Orthorhombic Na3SbAs2Br2 from first principles

Na3SbAs2Br2 was built from Na3SbAs2I2 (Fmm2; itself made from Na3SbSe4 by substitution) by replacing I by Br.

The geometry is from PBEsol (VASP, 370 eV cutoff) under symmetry constraints. Single-point runs followed with r2SCAN+D3(BJ) (VASP).

Computing times, on virtual CPUs of a shared server
Method | k-points | One run
PBEsol (VASP) | 7×7×7 | 2.4 min on 1 CPU
r2SCAN+D3(BJ) (VASP) | 7×7×7 | 9.5 min on 2 CPUs
HSE06 (VASP) | 4×4×4 | 7.6 min on 12 CPUs
One run is the wall time to compute the 8-atom cell from scratch, at fixed geometry with those k-points, plus any analysis of its bands, orbitals and charges, which differs between methods.

An atom moved by 1.2 Å as the cell relaxed, so its bonds may not be those that it was built with. A machine-learned potential finds that this structure, once disturbed, distorts and gains at least 141 meV per atom. The density of states is a broadened average over interpolated bands, and can be 20% or more from the value at the Fermi level itself. The orbitals' densities at the program's own Fermi level add up to more than the PBEsol density of states. Two such values in three are over 10% too low, and some by half. PBEsol: This metal's phonons change too much with the k-mesh or smearing to give. The formation energy's elemental references include the Br2 molecule. A review of the runs doubts the volume per atom from PET-OMAD-S, as the result may have an error that comes from the set-up or the analysis.

The crystal is orthorhombic (Fmm2). Its primitive cell in extended XYZ format, in Å:
8
Lattice="0 6.1343 3.6136 4.6304 0 3.6136 4.6304 6.1343 0" pbc="T T T"
Na 2.315 3.067 1.031
Na 6.946 9.202 4.644
Na 4.63 6.134 2.506
As 6.823 6.134 4.574
As 2.438 6.134 4.574
Sb 4.63 6.134 5.898
Br 4.63 3.03 2.841
Br 4.63 9.239 2.841

Method | Formation energy (eV/atom) | Volume per atom (Å³) | Density of states at E_F (states/eV per atom)
PBEsol | −0.597 | 25.66 | 0.38
r2SCAN+D3(BJ) | n/a | n/a | 0.31

It has no band gap in PBEsol, and the states at the Fermi level are mainly As p. The machine-learned potential PET-OMAD-S has no result, as it relaxes the crystal to another structure.

At 0 K, PBEsol finds it unstable, with imaginary vibration at the zone centre (down to 107i cm⁻¹).